CsInF2Cl2 (P4/mmm)

The starting structure is a calculated one, made by putting other elements into a structure from the Materials Project or the Crystallography Open Database and relaxing it with the learned potential PET-OMat.

VASP relaxed the cell in HSE06, with PBE PAW potentials (F, Cl, In_d, Cs_sv), a 520 eV cutoff, Gaussian smearing of 0.02 eV, 25% exact exchange screened at 0.2 1/Å, and energies, forces and stresses corrected to twice the k-points along each axis by r2SCAN's change. A copy was also relaxed with r2SCAN (VASP) and the machine-learned potential PET-MAD-S 1.6.

Computing times, on virtual CPUs of a shared Intel Xeon server
Method | k-points | One run
HSE06 (VASP) | 4×4×2 | 8.6 min on 2 CPUs
r2SCAN (VASP) | 6×6×3 | 2.9 min on 1 CPU
mBJ (VASP) | 6×6×3 | 3.4 min on 1 CPU
RS-DDH (VASP) | 3×3×2 | 2.7 min on 1 CPU
HSE06+BSE (VASP) | 6×6×3 | 11 min on 16 CPUs
PET-MAD-S 1.6 | n/a | under 1 s on 1 CPU
One run is the wall time to compute the 6-atom cell from scratch, at fixed geometry with those k-points, plus any analysis of its bands, orbitals and charges, which differs between methods. One run of RS-DDH (VASP) leaves out the run for its permittivity. Semilocal runs correct the energies, forces and stresses of HSE06 (VASP) for a coarse k-mesh, and a single run's time leaves them out. The time of a method with +BSE in its name includes its semilocal bands and screening, but not the run whose gap it borrows.

Optical values are for the mean permittivity over polarisations, from direct transitions, broadened by 0.1 eV or more, and lack excitons, local fields and phonons. They have a k-mesh of their own (16×16×8), which can leave them a few per cent off. For HSE06 they come from its own bands, often on a coarser mesh. The onset of absorption is not the band gap. In tests on known crystals, it was typically 23% too low in PBEsol and 8% too low in r2SCAN, but 9% too high with the hybrid HSE06. In tests on transparent crystals, the index at 589 nm was typically 11% too high in PBEsol and 6% too high in r2SCAN, and 3 or 4% off with the hybrid HSE06. The HSE06 k-mesh is coarse, which can put its gap about 0.05 eV off.

The crystal is tetragonal (P4/mmm). Its primitive cell in POSCAR format:
CsInF2Cl2
1.0
4.2589 0 0
0 4.2589 0
0 0 8.5206
F Cl In Cs
2 2 1 1
Direct
0 0.5 0.5
0.5 0 0.5
0.5 0.5 0.2115
0.5 0.5 0.7885
0.5 0.5 0.5
0 0 0

Property | HSE06 | r2SCAN | PET-MAD-S 1.6
Band gap (eV) | 5.03 | 4.18 | n/a
Formation energy (eV/atom) | −2.190 | −2.347 | −2.366
Volume per atom (Å³) | 25.76 | 25.53 | 25.31
Onset of strong absorption (10 per μm), in eV | 6.53 | 5.75 | n/a
Reflectance at 589 nm (%) | 5.2 | 6.1 | n/a
Refractive index at 589 nm | 1.59 | 1.66 | n/a

In HSE06 the valence edge is mainly Cl p; the conduction edge is mainly In s. The hybrid RS-DDH in the program VASP disagrees on the band gap, giving 6.72 eV. Excitons were added by the Bethe-Salpeter equation (HSE06+BSE, in VASP), on PBEsol bands moved rigidly to the gap of HSE06. In tests, such excitons' binding energies lay up to 35% above those of published calculations. The ions are held still. In a polar crystal their screening weakens the real binding, at times severalfold if it is well under 1 eV. The equation's k-mesh and limited bands can put its refractive index 5% off, or 10% near the absorption edge. HSE06's gap is often 1 to 3 eV too narrow in a wide-gap crystal, and about 1 eV in a thin film, which puts the excitons too low by as much, and an index up to 15% too high. In HSE06+BSE, the lowest direct exciton's binding energy is 0.88 eV, the lowest bright exciton's energy is 4.16 eV and the mean refractive index at 589 nm is 1.77. The binding energy counts from the smallest direct gap, and that exciton is dark or weak.

At 0 K, PBEsol in the program VASP finds no imaginary vibration at the zone centre, though PET-MAD-S 1.6 finds it unstable, with imaginary vibration in a supercell of 24 atoms (down to 26i cm⁻¹).